Computed properties of Pt4Pd5Ge4 (I4/m)

The starting structure is a calculated one from the Alexandria database (agm005710079).

We optimised the atoms and lattice with plane-wave r2SCAN in our DFT code, keeping the symmetry. We then ran the hybrid HSE06 (our DFT code) on the result. For comparison we relaxed it with PBEsol (our DFT code) and the machine-learned potential PET-OMat-S.

Computing times, on virtual CPUs of a shared AMD EPYC server
Method | k-points | One run
r2SCAN (our DFT code) | 9×9×9 | 2 min on 2 CPUs
r2SCAN (VASP) | 9×9×9 | not given
PBEsol (our DFT code) | 9×9×9 | 83 s on 2 CPUs
r2SCAN+SOC (our DFT code) | 9×9×9 | 87 s on 8 CPUs
HSE06 (our DFT code) | 9×9×9 | 2.2 min on 16 CPUs
HISS (our DFT code) | 9×9×9 | 2.3 min on 16 CPUs
PET-OMat-S | n/a | under 1 s on 1 CPU
One run is the wall time to compute the 13-atom cell from scratch, at fixed geometry with those k-points, plus any analysis of its bands, orbitals and charges, which differs between methods.

HSE06 tends to make a metal's bands too wide and its moments too large, so a GGA is often nearer to measurement. The density of states is a broadened average over interpolated bands, and can be 20% or more from the value at the Fermi level itself.

Property | r2SCAN | HSE06 | PBEsol | PET-OMat-S
Formation energy (eV/atom) | −0.423 | n/a | −0.454 | −0.424
Volume per atom (Å³) | 15.29 | n/a | 14.94 | 15.66
Bulk modulus (GPa) | n/a | n/a | 186 | 147
Density of states within 0.4 eV of E_F (states/eV per atom) | 0.32 | 0.24 | 0.34 | n/a
Shear modulus (GPa) | n/a | n/a | 48 | 18
Debye temperature from elasticity (K) | n/a | n/a | 255 | 158
Highest phonon at Γ (cm⁻¹) | n/a | n/a | 233 | 217

It has no band gap in r2SCAN. It has none in HSE06 or HISS either.

At 0 K, PBEsol finds no imaginary vibration at the zone centre.

The crystal is tetragonal (I4/m). Its primitive cell in POSCAR format:
Pt4Pd5Ge4
1.0
0 0 -3.9474
5.0173 -5.0173 -1.9737
-5.0173 -5.0173 1.9737
Ge Pd Pt
4 5 4
Direct
0.76 0.1598 0.6798
0.24 0.8402 0.3202
0.9198 0.3202 0.1598
0.0802 0.6798 0.8402
0 0 0
0.6189 0.0698 0.3076
0.3811 0.9302 0.6924
0.6887 0.6924 0.0698
0.3113 0.3076 0.9302
0.4014 0.4883 0.2912
0.5986 0.5117 0.7088
0.8898 0.7088 0.4883
0.1102 0.2912 0.5117